Relaxed structures: Te

In pure Te, every Te atom was replaced by S or Se. Each began in the structure of Te, and the atoms and the lattice relaxed within its symmetry.

Te (P3121), relaxed in r2SCAN (GPAW):
{"group": "P3_121", "cell": {"a": 4.577, "c": 5.902}, "sites": [["Te", "3a", 0, 0.2559, "2/3"]]}

S (P3121), relaxed in r2SCAN (GPAW) (doubtful):
{"group": "P3_121", "cell": {"a": 4.601, "c": 4.398}, "sites": [["S", "3a", 0, 0.1836, "2/3"]]}

Se (P3121), relaxed in r2SCAN (GPAW) (doubtful):
{"group": "P3_121", "cell": {"a": 4.454, "c": 4.997}, "sites": [["Se", "3a", 0, 0.2198, "2/3"]]}
